Relaxed structures: Sc2InGaO6

One point defect at a time was put into Sc2InGaO6: O vacancy (site 1 of 2); In-on-Sc antisite (site 1 of 2); Ga-on-In antisite. The perfect cell has 40 atoms. Its lattice was held, and the atoms relaxed.

A neutral O vacancy (site 1 of 2) in Sc2InGaO6 (R3), 40-atom cell, relaxed in PBE:
39
Lattice="5.3361 -3.0808 4.7781 0 6.1616 4.7781 -5.3361 -3.0808 4.7781" pbc="T T T"
In -0.001 0.024 1.963
O -0.788 1.459 3.64
O -0.929 -1.367 3.694
O 1.67 -0.081 3.651
Ga -2.742 -1.602 4.424
Ga 2.717 -1.586 4.475
Ga -0.029 3.097 4.53
Sc 0.101 -0.01 5.014
O 3.393 -2.888 5.936
O -1.972 -2.769 5.949
O 3.466 -0.207 5.942
O 1.101 -1.495 5.972
O -4.19 -1.41 5.983
O 0.692 1.684 5.999
O -1.535 3.159 5.96
O 0.829 4.413 5.991
In -2.465 1.201 6.351
In -0.045 -3.091 6.784
In 2.662 1.589 6.807
Sc 2.655 -1.521 7.497
Sc -0.057 3.083 7.536
Sc -2.727 -1.542 7.602
O -0.863 -4.491 8.403
O 1.678 -3.124 8.431
O -0.805 -1.571 8.373
O 1.796 0.127 8.421
O 4.333 1.486 8.404
O -3.478 3.009 8.435
O 1.866 3.02 8.42
O -3.592 0.065 8.509
O -0.952 1.509 8.48
Ga 0.003 0.019 9.285
Sc -2.679 1.54 9.742
Sc -0.026 -3.039 9.843
Sc 2.656 1.525 9.855
O 0.747 -1.343 10.693
O -1.546 0.079 10.731
O 0.836 1.333 10.76
Sc 0.072 -0.056 12.254

A neutral In-on-Sc antisite (site 1 of 2) in Sc2InGaO6 (R3), 40-atom cell, relaxed in PBE:
{"group": "R3", "cell": {"a": 10.672, "c": 14.334}, "sites": [["Ga", "3a", 0, 0, 0.6458], ["Ga", "9b", 0.167, 0.3349, 0.9803], ["In", "3a", 0, 0, 0.1404], ["In", "3a", 0, 0, 0.8598], ["In", "9b", 0.0018, 0.5013, 0.1403], ["O", "9b", 0.0026, 0.1479, 0.7461], ["O", "9b", 0.0057, 0.6472, 0.7483], ["O", "9b", 0.0135, 0.8401, 0.5858], ["O", "9b", 0.014, 0.3405, 0.5859], ["O", "9b", 0.019, 0.191, 0.0812], ["O", "9b", 0.1538, 0.6739, 0.5867], ["O", "9b", 0.1586, 0.1528, 0.2531], ["O", "9b", 0.1728, 0.4807, 0.0813], ["Sc", "3a", 0, 0, 0.3533], ["Sc", "9b", 0.0002, 0.5001, 0.3539], ["Sc", "9b", 0.0003, 0.5001, 0.8575]]}

A neutral Ga-on-In antisite in Sc2InGaO6 (R3), 40-atom cell, relaxed in PBE:
{"group": "R3", "cell": {"a": 10.672, "c": 14.334}, "sites": [["Ga", "3a", 0, 0, 0.1402], ["Ga", "3a", 0, 0, 0.6447], ["Ga", "9b", 0.1653, 0.8289, 0.9775], ["In", "9b", 0.0008, 0.5019, 0.1407], ["O", "9b", 0.0049, 0.6452, 0.7464], ["O", "9b", 0.0063, 0.149, 0.7482], ["O", "9b", 0.0123, 0.8376, 0.5858], ["O", "9b", 0.0135, 0.1736, 0.0878], ["O", "9b", 0.0156, 0.3429, 0.5879], ["O", "9b", 0.1551, 0.1487, 0.2511], ["O", "9b", 0.1587, 0.6728, 0.5852], ["O", "9b", 0.1692, 0.4764, 0.0803], ["Sc", "3a", 0, 0, 0.3514], ["Sc", "3a", 0, 0, 0.8563], ["Sc", "9b", 0.0055, 0.5009, 0.8563], ["Sc", "9b", 0.1676, 0.3378, 0.6885]]}
